Computed properties of Mg2LuWO6 (R3)

This crystal was derived from Mg2ScWO6 (P1) by rearranging the Mg and W atoms into a pattern of space group R3, then replacing Sc by Lu.

The geometry is from r2SCAN (VASP, 520 eV cutoff) under symmetry constraints. Values from the machine-learned potential SevenNet-0 follow a separate relaxation.

Computing times, on virtual CPUs of a shared Intel Xeon server
Method | k-points | One run
r2SCAN (VASP) | 7×7×7 | 4.3 min on 2 CPUs
r2SCAN+rVV10 (VASP) | 7×7×7 | 8.1 min on 2 CPUs
mBEEF (VASP) | 7×7×7 | 6.3 min on 2 CPUs
SevenNet-0 | n/a | under 1 s on 1 CPU
One run is the wall time to compute the 10-atom cell from scratch, at fixed geometry with those k-points, plus any analysis of its bands, orbitals and charges, which differs between methods.

The density of states is a broadened average over interpolated bands, and can be 20% or more from the value at the Fermi level itself.

The crystal is trigonal, R3 (No. 146, hexagonal axes), with a = 5.281 Å, c = 14.014 Å. Its sites are O 9b (0.0283, 0.3749, 0.2623), 9b (0.2737, 0.3227, 0.1020); Mg 3a (0, 0, 0.9954), 3a (0, 0, 0.2071); W 3a (0, 0, 0.5062); Lu 3a (0, 0, 0.7159).

At 0 K, SevenNet-0 finds it unstable, with imaginary vibration at the zone centre (down to 318i cm⁻¹).

Method | Formation energy (eV/atom) | Volume per atom (Å³) | Density of states at E_F (states/eV per atom)
r2SCAN | −2.883 | 11.28 | 0.77
SevenNet-0 | n/a | 11.71 | n/a

It has no band gap in r2SCAN, and the states at the Fermi level are mainly W d. The hybrid HSE06 in the program VASP has no result, as it failed a test of convergence.